Relaxed structures: GeO2

The outermost plane of O on both faces of a (001) film of GeO2 was replaced by S, Se or Te. The film has 18 atoms in its cell. They relaxed, at the in-plane lattice that an earlier step gave it.

A (001) film of GeO2, about 9 Å thick, relaxed in PBE (Quantum ESPRESSO):
18
Lattice="4.4871 0 0 0 4.4871 0 0 0 20.2647" pbc="T T F"
O 3.24 1.247 6.339
O 1.247 3.24 6.339
Ge 0 0 6.763
Ge 2.244 2.244 7.724
O 0.91 0.91 8.023
O 3.578 3.578 8.023
O 3.124 1.363 9.345
O 1.363 3.124 9.345
Ge 0 0 9.558
Ge 2.244 2.244 10.707
O 0.88 0.88 10.92
O 3.607 3.607 10.92
O 3.153 1.334 12.242
O 1.334 3.153 12.242
Ge 0 0 12.541
Ge 2.244 2.244 13.502
O 0.996 0.996 13.925
O 3.491 3.491 13.925

A (001) film of GeO2, about 9 Å thick, with S for the outermost O, relaxed in PBE (Quantum ESPRESSO):
18
Lattice="4.4871 0 0 0 4.4871 0 0 0 20.6569" pbc="T T F"
S 3.145 1.342 5.968
S 1.342 3.145 5.968
Ge 0 0 6.858
Ge 2.244 2.244 8.014
O 0.876 0.876 8.215
O 3.611 3.611 8.215
O 3.114 1.373 9.553
O 1.373 3.114 9.553
Ge 0 0 9.7
Ge 2.244 2.244 10.957
O 0.871 0.871 11.104
O 3.617 3.617 11.104
O 3.12 1.367 12.442
O 1.367 3.12 12.442
Ge 0 0 12.643
Ge 2.244 2.244 13.799
S 0.901 0.901 14.689
S 3.586 3.586 14.689

A (001) film of GeO2, about 9 Å thick, with Se for the outermost O, relaxed in PBE (Quantum ESPRESSO):
18
Lattice="4.4871 0 0 0 4.4871 0 0 0 20.6569" pbc="T T F"
Se 3.279 1.208 5.083
Se 1.208 3.279 5.083
Ge 0 0 6.692
O 0.832 0.832 8.084
Ge 2.244 2.244 8.092
O 3.655 3.655 8.084
Ge 0 0 9.631
O 3.117 1.37 9.611
O 1.37 3.117 9.611
O 0.874 0.874 11.046
Ge 2.244 2.244 11.026
O 3.613 3.613 11.046
Ge 0 0 12.565
O 3.075 1.412 12.573
O 1.412 3.075 12.573
Ge 2.244 2.244 13.965
Se 1.035 1.035 15.574
Se 3.452 3.452 15.574

A (001) film of GeO2, about 9 Å thick, with Te for the outermost O, relaxed in PBE (Quantum ESPRESSO):
18
Lattice="4.4871 0 0 0 4.4871 0 0 0 20.6569" pbc="T T F"
Te 3.365 1.122 2.16
Te 1.122 3.365 2.16
Ge 0 0 5.817
Ge 2.244 2.244 5.818
O 1.122 1.122 6.776
O 3.365 3.365 6.776
O 3.365 1.122 9.453
O 1.122 3.365 9.453
Ge 0 0 10.328
Ge 2.244 2.244 10.328
O 1.122 1.122 11.204
O 3.365 3.365 11.204
O 3.365 1.122 13.881
O 1.122 3.365 13.881
Ge 0 0 14.839
Ge 2.244 2.244 14.84
Te 1.121 1.121 18.497
Te 3.366 3.366 18.497
